Relaxed structures: Co2GeSi

Films of Co2GeSi with (100) faces were cut to different thicknesses. Each has the bulk's composition, and bare surfaces. The in-plane lattice was held at the bulk's, and all atoms relaxed.

The (100) surface of Co2GeSi (P21), 4.5 Å film, relaxed in PBEsol (VASP):
8
Lattice="4.4859 0 0 0 4.4761 0 0 0 16.1718" pbc="T T F"
Ge 1.75 0.721 6.544
Co 4.009 1.558 6.754
Si 4.067 3.762 7.304
Co 1.821 2.911 7.425
Co 2.707 0.673 8.746
Si 0.461 1.524 8.868
Co 0.518 3.796 9.418
Ge 2.778 2.959 9.628

The (100) surface of Co2GeSi (P21), 9.0 Å film, relaxed in PBEsol (VASP):
16
Lattice="4.4859 0 0 0 4.4761 0 0 0 20.6565" pbc="T T F"
Ge 1.733 0.751 6.501
Co 3.976 1.576 6.733
Si 4.053 3.777 7.31
Co 1.729 2.919 7.475
Co 2.706 0.628 8.731
Si 0.422 1.496 8.791
Ge 2.705 2.924 9.59
Co 0.493 3.834 9.668
Co 4.077 1.595 10.988
Ge 1.864 0.686 11.066
Co 1.864 2.866 11.926
Si 4.148 3.734 11.865
Co 2.84 0.681 13.181
Si 0.517 1.539 13.346
Co 0.594 3.815 13.923
Ge 2.837 2.989 14.156

The (100) surface of Co2GeSi (P21), 13.5 Å film, relaxed in PBEsol (VASP):
24
Lattice="4.4859 0 0 0 4.4761 0 0 0 25.1412" pbc="T T F"
Ge 1.738 0.753 6.505
Co 3.983 1.576 6.729
Si 4.057 3.778 7.314
Co 1.734 2.924 7.476
Co 2.71 0.633 8.735
Si 0.423 1.503 8.791
Ge 2.705 2.929 9.596
Co 0.495 3.839 9.677
Co 4.075 1.603 10.99
Ge 1.871 0.693 11.053
Si 4.148 3.758 11.868
Co 1.79 2.867 11.953
Co 2.821 0.629 13.188
Si 0.464 1.52 13.273
Ge 2.741 2.931 14.088
Co 0.536 3.841 14.151
Ge 1.906 0.691 15.545
Co 4.116 1.601 15.465
Co 1.901 2.871 16.406
Si 4.188 3.741 16.35
Co 2.877 0.686 17.665
Si 0.555 1.54 17.828
Co 0.628 3.815 18.412
Ge 2.874 2.991 18.636
